Monoclinic PtNiCu2 from first principles

The starting structure is that of PtCu (R-3m), with half of the Pt replaced by Ni in one ordered arrangement.

The DFT code relaxed the cell in PBE, with the DFT code's soft PAW datasets, plane waves to 420 eV, Gaussian smearing of 0.1 eV. A copy was also relaxed with the machine-learned potential PET-OMat-S.

Computing times, on virtual CPUs of a shared Intel Xeon (Granite Rapids) server
Method | k-points | One run
PBE | 13×13×8 | 1.9 min on 1 CPU
PET-OMat-S | n/a | under 1 s on 1 CPU
One run is the wall time to compute the 4-atom cell from scratch, at fixed geometry with those k-points, plus any analysis of its bands, orbitals and charges, which differs between methods.

The density of states is a broadened average over interpolated bands, and can be 20% or more from the value at the Fermi level itself. The properties listed below are for a state with no moment on Ni. The Fermi velocity is from interpolated bands, which at times puts it 10 to 20% too low.

data_PtNiCu2
_symmetry_space_group_name_H-M 'C2/m'
_symmetry_Int_Tables_number 12
_cell_length_a 8.671
_cell_length_b 2.675
_cell_length_c 4.465
_cell_angle_alpha 90
_cell_angle_beta 101.38
_cell_angle_gamma 90
loop_
_atom_site_label
_atom_site_fract_x
_atom_site_fract_y
_atom_site_fract_z
Ni1 0 0 0.5
Cu1 0.2537 0 0.26
Pt1 0 0.5 0

Property | Method and value
Formation energy (eV/atom) | PBE gives −0.094, PET-OMat-S gives −0.098
Volume per atom (Å³) | PBE gives 12.69, PET-OMat-S gives 12.57
Bulk modulus (GPa) | PBE gives 184, PET-OMat-S gives 183
Density of states at E_F (states/eV per atom) | PBE gives 0.59
Shear modulus (GPa) | PBE gives 69, PET-OMat-S gives 68
Debye temperature from elasticity (K) | PBE gives 338, PET-OMat-S gives 334
Highest phonon at Γ (cm⁻¹) | PBE gives 245, PET-OMat-S gives 252
Mean Fermi velocity (10⁵ m/s) | PBE gives 4.6

It has no band gap in PBE, and the states at the Fermi level are mainly Ni d and Pt d.

At 0 K, PBE finds no imaginary vibration at the zone centre.